Relaxed structures: RbBaHgBi

In RbBaHgBi, every Rb atom was replaced by K or Cs. Each began in the structure of RbBaHgBi, and the atoms and the lattice relaxed within its symmetry.

RbBaHgBi (F-43m), relaxed in HSE06 (our DFT code):
{"group": "F-43m", "cell": {"a": 8.589}, "sites": [["Ba", "4b", 0, 0, 0.5], ["Bi", "4d", 0.25, 0.25, 0.75], ["Hg", "4c", 0.25, 0.25, 0.25], ["Rb", "4a", 0, 0, 0]]}

RbBaHgBi (F-43m), relaxed in PBEsol (our DFT code):
{"group": "F-43m", "cell": {"a": 8.398}, "sites": [["Ba", "4b", 0, 0, 0.5], ["Bi", "4d", 0.25, 0.25, 0.75], ["Hg", "4c", 0.25, 0.25, 0.25], ["Rb", "4a", 0, 0, 0]]}

RbBaHgBi (F-43m), relaxed in WC (GPAW):
{"group": "F-43m", "cell": {"a": 8.415}, "sites": [["Ba", "4b", 0, 0, 0.5], ["Bi", "4d", 0.25, 0.25, 0.75], ["Hg", "4c", 0.25, 0.25, 0.25], ["Rb", "4a", 0, 0, 0]]}

RbBaHgBi (F-43m), relaxed in TPSS (VASP):
{"group": "F-43m", "cell": {"a": 8.561}, "sites": [["Ba", "4b", 0, 0, 0.5], ["Bi", "4d", 0.25, 0.25, 0.75], ["Hg", "4c", 0.25, 0.25, 0.25], ["Rb", "4a", 0, 0, 0]]}

RbBaHgBi (F-43m), relaxed in TM (VASP):
{"group": "F-43m", "cell": {"a": 8.434}, "sites": [["Ba", "4b", 0, 0, 0.5], ["Bi", "4d", 0.25, 0.25, 0.75], ["Hg", "4c", 0.25, 0.25, 0.25], ["Rb", "4a", 0, 0, 0]]}

RbBaHgBi (F-43m), relaxed in optB88-vdW (CP2K):
{"group": "F-43m", "cell": {"a": 8.627}, "sites": [["Ba", "4b", 0, 0, 0.5], ["Bi", "4d", 0.25, 0.25, 0.75], ["Hg", "4c", 0.25, 0.25, 0.25], ["Rb", "4a", 0, 0, 0]]}

KBaHgBi (F-43m), relaxed in HSE06 (our DFT code):
{"group": "F-43m", "cell": {"a": 8.447}, "sites": [["Ba", "4b", 0, 0, 0.5], ["Bi", "4d", 0.25, 0.25, 0.75], ["Hg", "4c", 0.25, 0.25, 0.25], ["K", "4a", 0, 0, 0]]}

KBaHgBi (F-43m), relaxed in PBEsol (our DFT code):
{"group": "F-43m", "cell": {"a": 8.269}, "sites": [["Ba", "4b", 0, 0, 0.5], ["Bi", "4d", 0.25, 0.25, 0.75], ["Hg", "4c", 0.25, 0.25, 0.25], ["K", "4a", 0, 0, 0]]}

KBaHgBi (F-43m), relaxed in WC (GPAW):
{"group": "F-43m", "cell": {"a": 8.286}, "sites": [["Ba", "4b", 0, 0, 0.5], ["Bi", "4d", 0.25, 0.25, 0.75], ["Hg", "4c", 0.25, 0.25, 0.25], ["K", "4a", 0, 0, 0]]}

KBaHgBi (F-43m), relaxed in TPSS (VASP):
{"group": "F-43m", "cell": {"a": 8.424}, "sites": [["Ba", "4b", 0, 0, 0.5], ["Bi", "4d", 0.25, 0.25, 0.75], ["Hg", "4c", 0.25, 0.25, 0.25], ["K", "4a", 0, 0, 0]]}

KBaHgBi (F-43m), relaxed in TM (VASP):
{"group": "F-43m", "cell": {"a": 8.297}, "sites": [["Ba", "4b", 0, 0, 0.5], ["Bi", "4d", 0.25, 0.25, 0.75], ["Hg", "4c", 0.25, 0.25, 0.25], ["K", "4a", 0, 0, 0]]}

KBaHgBi (F-43m), relaxed in optB88-vdW (CP2K):
{"group": "F-43m", "cell": {"a": 8.474}, "sites": [["Ba", "4b", 0, 0, 0.5], ["Bi", "4d", 0.25, 0.25, 0.75], ["Hg", "4c", 0.25, 0.25, 0.25], ["K", "4a", 0, 0, 0]]}

CsBaHgBi (F-43m), relaxed in PBEsol (our DFT code):
{"group": "F-43m", "cell": {"a": 8.549}, "sites": [["Ba", "4b", 0, 0, 0.5], ["Bi", "4d", 0.25, 0.25, 0.75], ["Cs", "4a", 0, 0, 0], ["Hg", "4c", 0.25, 0.25, 0.25]]}

CsBaHgBi (F-43m), relaxed in r2SCAN (our DFT code):
{"group": "F-43m", "cell": {"a": 8.734}, "sites": [["Ba", "4b", 0, 0, 0.5], ["Bi", "4d", 0.25, 0.25, 0.75], ["Cs", "4a", 0, 0, 0], ["Hg", "4c", 0.25, 0.25, 0.25]]}

CsBaHgBi (F-43m), relaxed in WC (GPAW):
{"group": "F-43m", "cell": {"a": 8.567}, "sites": [["Ba", "4b", 0, 0, 0.5], ["Bi", "4d", 0.25, 0.25, 0.75], ["Cs", "4a", 0, 0, 0], ["Hg", "4c", 0.25, 0.25, 0.25]]}

CsBaHgBi (F-43m), relaxed in TPSS (VASP):
{"group": "F-43m", "cell": {"a": 8.719}, "sites": [["Ba", "4b", 0, 0, 0.5], ["Bi", "4d", 0.25, 0.25, 0.75], ["Cs", "4a", 0, 0, 0], ["Hg", "4c", 0.25, 0.25, 0.25]]}

CsBaHgBi (F-43m), relaxed in TM (VASP):
{"group": "F-43m", "cell": {"a": 8.6}, "sites": [["Ba", "4b", 0, 0, 0.5], ["Bi", "4d", 0.25, 0.25, 0.75], ["Cs", "4a", 0, 0, 0], ["Hg", "4c", 0.25, 0.25, 0.25]]}

CsBaHgBi (F-43m), relaxed in optB88-vdW (CP2K):
{"group": "F-43m", "cell": {"a": 8.808}, "sites": [["Ba", "4b", 0, 0, 0.5], ["Bi", "4d", 0.25, 0.25, 0.75], ["Cs", "4a", 0, 0, 0], ["Hg", "4c", 0.25, 0.25, 0.25]]}

CsBaHgBi (F-43m), held on the lattice of RbBaHgBi, relaxed in HSE06 (our DFT code):
{"group": "F-43m", "cell": {"a": 8.589}, "sites": [["Ba", "4b", 0, 0, 0.5], ["Bi", "4d", 0.25, 0.25, 0.75], ["Cs", "4a", 0, 0, 0], ["Hg", "4c", 0.25, 0.25, 0.25]]}

CsBaHgBi (F-43m), held on the lattice of RbBaHgBi, relaxed in PBEsol (our DFT code):
{"group": "F-43m", "cell": {"a": 8.398}, "sites": [["Ba", "4b", 0, 0, 0.5], ["Bi", "4d", 0.25, 0.25, 0.75], ["Cs", "4a", 0, 0, 0], ["Hg", "4c", 0.25, 0.25, 0.25]]}

CsBaHgBi (F-43m), held on the lattice of RbBaHgBi, relaxed in r2SCAN (our DFT code):
{"group": "F-43m", "cell": {"a": 8.554}, "sites": [["Ba", "4b", 0, 0, 0.5], ["Bi", "4d", 0.25, 0.25, 0.75], ["Cs", "4a", 0, 0, 0], ["Hg", "4c", 0.25, 0.25, 0.25]]}

CsBaHgBi (F-43m), held on the lattice of RbBaHgBi, relaxed in WC (GPAW):
{"group": "F-43m", "cell": {"a": 8.416}, "sites": [["Ba", "4b", 0, 0, 0.5], ["Bi", "4d", 0.25, 0.25, 0.75], ["Cs", "4a", 0, 0, 0], ["Hg", "4c", 0.25, 0.25, 0.25]]}

CsBaHgBi (F-43m), held on the lattice of RbBaHgBi, relaxed in TPSS (VASP):
{"group": "F-43m", "cell": {"a": 8.562}, "sites": [["Ba", "4b", 0, 0, 0.5], ["Bi", "4d", 0.25, 0.25, 0.75], ["Cs", "4a", 0, 0, 0], ["Hg", "4c", 0.25, 0.25, 0.25]]}

CsBaHgBi (F-43m), held on the lattice of RbBaHgBi, relaxed in TM (VASP):
{"group": "F-43m", "cell": {"a": 8.434}, "sites": [["Ba", "4b", 0, 0, 0.5], ["Bi", "4d", 0.25, 0.25, 0.75], ["Cs", "4a", 0, 0, 0], ["Hg", "4c", 0.25, 0.25, 0.25]]}

CsBaHgBi (F-43m), held on the lattice of RbBaHgBi, relaxed in optB88-vdW (CP2K):
{"group": "F-43m", "cell": {"a": 8.627}, "sites": [["Ba", "4b", 0, 0, 0.5], ["Bi", "4d", 0.25, 0.25, 0.75], ["Cs", "4a", 0, 0, 0], ["Hg", "4c", 0.25, 0.25, 0.25]]}
